Relaxed structures: Sr2CuSbO6

A uniaxial stress strained Sr2CuSbO6 along [001]. Positive strain is tensile. Indices refer to the conventional cell of the ordered crystal (Fm-3m). The atoms and the rest of the lattice relaxed, so that the only stress is the imposed one.

Sr2CuSbO6 (Fm-3m), spin-polarized, unstable to distortion according to a learned potential, relaxed in PBEsol (VASP):
{"group": "Fm-3m", "cell": {"a": 7.879}, "sites": [["Cu", "4a", 0, 0, 0], ["O", "24e", 0, 0, 0.2485], ["Sb", "4b", 0, 0, 0.5], ["Sr", "8c", 0.25, 0.25, 0.25]]}

Sr2CuSbO6 (Fm-3m), -1% uniaxial strain along [001], spin-polarized, relaxed in PBEsol (VASP):
{"group": "I4/mmm", "cell": {"a": 5.593, "c": 7.801}, "sites": [["Cu", "2a", 0, 0, 0], ["O", "4e", 0, 0, 0.2462], ["O", "8h", 0.2496, 0.2496, 0], ["Sb", "2b", 0, 0, 0.5], ["Sr", "4d", 0, 0.5, 0.25]]}

Sr2CuSbO6 (Fm-3m), +1% uniaxial strain along [001], spin-polarized, relaxed in PBEsol (VASP):
{"group": "I4/mmm", "cell": {"a": 5.549, "c": 7.958}, "sites": [["Cu", "2a", 0, 0, 0], ["O", "4e", 0, 0, 0.2514], ["O", "8h", 0.2472, 0.2472, 0], ["Sb", "2b", 0, 0, 0.5], ["Sr", "4d", 0, 0.5, 0.25]]}

Sr2CuSbO6 (Fm-3m), +2% uniaxial strain along [001], spin-polarized, relaxed in PBEsol (VASP):
{"group": "I4/mmm", "cell": {"a": 5.528, "c": 8.037}, "sites": [["Cu", "2a", 0, 0, 0], ["O", "4e", 0, 0, 0.2544], ["O", "8h", 0.2459, 0.2459, 0], ["Sb", "2b", 0, 0, 0.5], ["Sr", "4d", 0, 0.5, 0.25]]}

Sr2CuSbO6 (Fm-3m), +2% uniaxial strain along [001], other dimensions held, spin-polarized, relaxed in PBEsol (VASP):
{"group": "I4/mmm", "cell": {"a": 5.572, "c": 8.037}, "sites": [["Cu", "2a", 0, 0, 0], ["O", "4e", 0, 0, 0.2534], ["O", "8h", 0.2468, 0.2468, 0], ["Sb", "2b", 0, 0, 0.5], ["Sr", "4d", 0, 0.5, 0.25]]}
